Relaxed structures: Na4OBr2

Films of Na4OBr2 with (001) faces were cut to different thicknesses. Each has the bulk's composition, and bare surfaces. The in-plane lattice was held at the bulk's, and all atoms relaxed.

Na4OBr2 (I4/mmm), relaxed in LDA (VASP):
{"group": "I4/mmm", "cell": {"a": 4.395, "c": 14.513}, "sites": [["Br", "4e", 0, 0, 0.3495], ["Na", "4c", 0, 0.5, 0], ["Na", "4e", 0, 0, 0.1533], ["O", "2a", 0, 0, 0]]}

The (001) surface of Na4OBr2 (I4/mmm), 7.3 Å film, relaxed in LDA (VASP):
7
Lattice="4.3945 0 0 0 4.3945 0 0 0 17.4503" pbc="T T F"
Br 0 0 6.492
Na 2.197 2.197 6.523
Na 2.197 0 8.725
Na 0 2.197 8.725
O 2.197 2.197 8.725
Na 2.197 2.197 10.927
Br 0 0 10.959

The (001) surface of Na4OBr2 (I4/mmm), 14.5 Å film, relaxed in LDA (VASP):
14
Lattice="4.3945 0 0 0 4.3945 0 0 0 24.7074" pbc="T T F"
Br 0 0 6.488
Na 2.197 2.197 6.522
Na 2.197 0 8.717
Na 0 2.197 8.717
O 2.197 2.197 8.725
Br 0 0 10.909
Na 2.197 2.197 10.95
Na 0 0 13.757
Br 2.197 2.197 13.798
O 0 0 15.982
Na 2.197 0 15.99
Na 0 2.197 15.99
Na 0 0 18.186
Br 2.197 2.197 18.219
